Relaxed structures: W2S3Se

In W2S3Se, every W atom was replaced by Nb, Mo or Re. Each began in the structure of W2S3Se, and the atoms and the lattice relaxed within its symmetry.

W2S3Se (R3m), relaxed in PBE+D3(BJ) (VASP):
{"group": "R3m", "cell": {"a": 3.188, "c": 36.693}, "sites": [["S", "3a", 0, 0, 0.1222], ["S", "3a", 0, 0, 0.6254], ["S", "3a", 0, 0, 0.7105], ["Se", "3a", 0, 0, 0.2116], ["W", "3a", 0, 0, 0.0012], ["W", "3a", 0, 0, 0.4978]]}

Mo2S3Se (R3m), relaxed in PBE+D3(BJ) (VASP):
{"group": "R3m", "cell": {"a": 3.183, "c": 36.389}, "sites": [["Mo", "3a", 0, 0, 0.0013], ["Mo", "3a", 0, 0, 0.4977], ["S", "3a", 0, 0, 0.1221], ["S", "3a", 0, 0, 0.6253], ["S", "3a", 0, 0, 0.7107], ["Se", "3a", 0, 0, 0.2117]]}

Re2S3Se (R3m), held on the lattice of W2S3Se, spin-polarized, relaxed in PBE+D3(BJ) (VASP):
{"group": "R3m", "cell": {"a": 3.188, "c": 36.693}, "sites": [["Re", "3a", 0, 0, 0.5033], ["Re", "3a", 0, 0, 0.9988], ["S", "3a", 0, 0, 0.2908], ["S", "3a", 0, 0, 0.3745], ["S", "3a", 0, 0, 0.877], ["Se", "3a", 0, 0, 0.7869]]}
